Trigonal V4S5Te3 from first principles

V4S5Te3 was built from Sn4S5Te3 (P3m1; itself made from SnS2 by substitution) by replacing Sn by V.

We optimised the atoms and lattice with plane-wave rVV10 in our DFT code, keeping the symmetry. We then ran r2SCAN+SOC (VASP) on the result.

Computing times, on virtual CPUs of a shared AMD EPYC server
Method | k-points | One run
rVV10 (our DFT code) | 9×9×1 | 63 s on 1 CPU
r2SCAN+SOC (VASP) | 9×9×1 | not given
r2SCAN+D3(BJ) (our DFT code) | 9×9×1 | 71 s on 1 CPU
One run is the wall time to compute the 12-atom cell from scratch, at fixed geometry with those k-points, plus any analysis of its bands, orbitals and charges, which differs between methods.

The formation energy's elemental references include the S8 molecule. The density of states is a broadened average over interpolated bands, and can be 20% or more from the value at the Fermi level itself. Bulk V4S5Te3 was computed with parallel spins. At its relaxed geometry under rVV10, the lower of two antiparallel starts ends within 15 meV per magnetic atom, so the true order is left open. The geometry comes from the rVV10 functional, which tends to make lattice constants too large, by up to about 3%.

The crystal is trigonal, P3m1 (No. 156), with a = 3.436 Å, c = 24.970 Å. Its sites are S 1c (2/3, 1/3, 0.3846), 1a (0, 0, 0.2741), 1b (1/3, 2/3, 0.6113), 1a (0, 0, 0.5008), 1a (0, 0, 0.7296); V 1b (1/3, 2/3, 0.3299), 1c (2/3, 1/3, 0.0755), 1b (1/3, 2/3, 0.7801), 1c (2/3, 1/3, 0.5560); Te 1b (1/3, 2/3, 0.1486), 1a (0, 0, 0.0024), 1c (2/3, 1/3, 0.8570).

At 0 K, rVV10 finds it unstable, with imaginary vibration at the zone centre (down to 95i cm⁻¹).

Property | Method and value
Formation energy (eV/atom) | rVV10 gives −0.666
Spin moment per atom (μB) | rVV10 gives 0.32, r2SCAN+SOC gives 0.38
Volume per atom (Å³) | rVV10 gives 21.27
Density of states within 0.4 eV of E_F (states/eV per atom) | rVV10 gives 0.82, r2SCAN+SOC gives 0.65

It has no band gap in rVV10, and the states at the Fermi level are mainly V d. The hybrid HSE06+D3(BJ) in the program VASP has no result, as it failed a test of convergence.